Crystal record: Fe4CoPd (Pm)

Fe4CoPd was derived from Fe4CoNi (Pm; itself made from Fe by substitution) by replacing Ni by Pd.

PBEsol: plane-wave DFT (VASP), gave the structure
PET-OMat-S: machine-learned potential, relaxed for itself
r2SCAN: meta-GGA DFT (VASP), at the PBEsol geometry

Computing times, on virtual CPUs of a shared server
Method | k-points | One run
PBEsol (VASP) | 15×9×6 | 2.2 min on 12 CPUs
r2SCAN (VASP) | 15×9×6 | 11 min on 12 CPUs
PET-OMat-S | n/a | 1.4 s on 1 CPU
One run is the wall time to compute the 6-atom cell from scratch, at fixed geometry with those k-points, plus any analysis of its bands, orbitals and charges, which differs between methods.

The density of states is a broadened average over interpolated bands, and can be 20% or more from the value at the Fermi level itself. Bulk Fe4CoPd was computed with parallel spins. At its relaxed geometry under PBEsol, one antiparallel start ends about 265 meV per magnetic atom higher, and no other order was tried.

data_Fe4CoPd
_symmetry_space_group_name_H-M 'Pm'
_symmetry_Int_Tables_number 6
_cell_length_a 2.524
_cell_length_b 3.86
_cell_length_c 7.328
_cell_angle_alpha 90
_cell_angle_beta 96.54
_cell_angle_gamma 90
loop_
_atom_site_label
_atom_site_fract_x
_atom_site_fract_y
_atom_site_fract_z
Fe1 0.0362 0 0.9871
Fe2 0.74 0.5 0.1519
Fe3 0.9283 0.5 0.5158
Fe4 0.3321 0.5 0.8322
Co1 0.6225 0 0.6802
Pd1 0.3409 0 0.3329

Property | PBEsol | PET-OMat-S | r2SCAN
Formation energy (eV/atom) | 0.059 | 0.028 | n/a
Spin moment per atom (μB) | 2.06 | n/a | 2.20
Volume per atom (Å³) | 11.82 | 12.36 | n/a
Bulk modulus (GPa) | n/a | 170 | n/a
Density of states at E_F (states/eV per atom) | 0.85 | n/a | 0.60

It has no band gap in PBEsol, and the states at the Fermi level are mainly Fe d.

At 0 K, PET-OMat-S finds no imaginary vibration in a supercell of 48 atoms. In PBEsol it is unstable against its elements.